Relaxed structures: Sn2MgO3

Sheets with different numbers of (001) layers were taken from layered Sn2MgO3, stacked as in the bulk. Indices refer to the conventional cell of the ordered crystal (Cmme). Each sheet stands free in vacuum, and its atoms and in-plane lattice relaxed.

A sheet of Sn2MgO3 (Cmme), 1 layer, unstable to distortion according to a learned potential, relaxed in rev-vdW-DF2 (VASP):
12
Lattice="8.6537 0.0144 0 -1.7372 5.1864 0 0 0 15.2542" pbc="T T F"
Sn 1.298 0.435 6.483
Sn 6.487 2.173 6.483
Mg 3.024 3.897 7.221
O 5.642 0.448 7.627
O -0.434 1.297 7.627
O 2.143 2.16 7.627
O 4.774 3.041 7.627
O -1.303 3.89 7.627
O 1.274 4.753 7.627
Mg 3.893 1.304 8.033
Sn 0.429 3.028 8.771
Sn 5.619 4.766 8.771

A sheet of Sn2MgO3 (Cmme), 2 layers, relaxed in rev-vdW-DF2 (VASP):
24
Lattice="8.6484 0.0055 0 -1.7415 5.1993 0 0 0 20.0656" pbc="T T F"
Sn 1.28 0.429 6.44
Sn 6.498 2.176 6.44
Mg 3.018 3.902 7.117
O 5.635 0.441 7.535
O 2.143 2.165 7.535
O 4.763 3.042 7.535
O 1.273 4.762 7.535
O -0.435 1.3 7.618
O -1.306 3.899 7.618
Mg 3.889 1.303 7.956
Sn 0.446 3.041 8.714
Sn 5.59 4.764 8.714
Sn 1.317 0.441 11.352
Sn 6.461 2.164 11.352
Mg 3.018 3.902 12.109
O -0.435 1.3 12.448
O -1.306 3.899 12.448
O 5.634 0.443 12.53
O 2.144 2.163 12.53
O 4.764 3.04 12.53
O 1.272 4.764 12.53
Mg 3.889 1.303 12.948
Sn 0.409 3.028 13.625
Sn 5.627 4.776 13.625
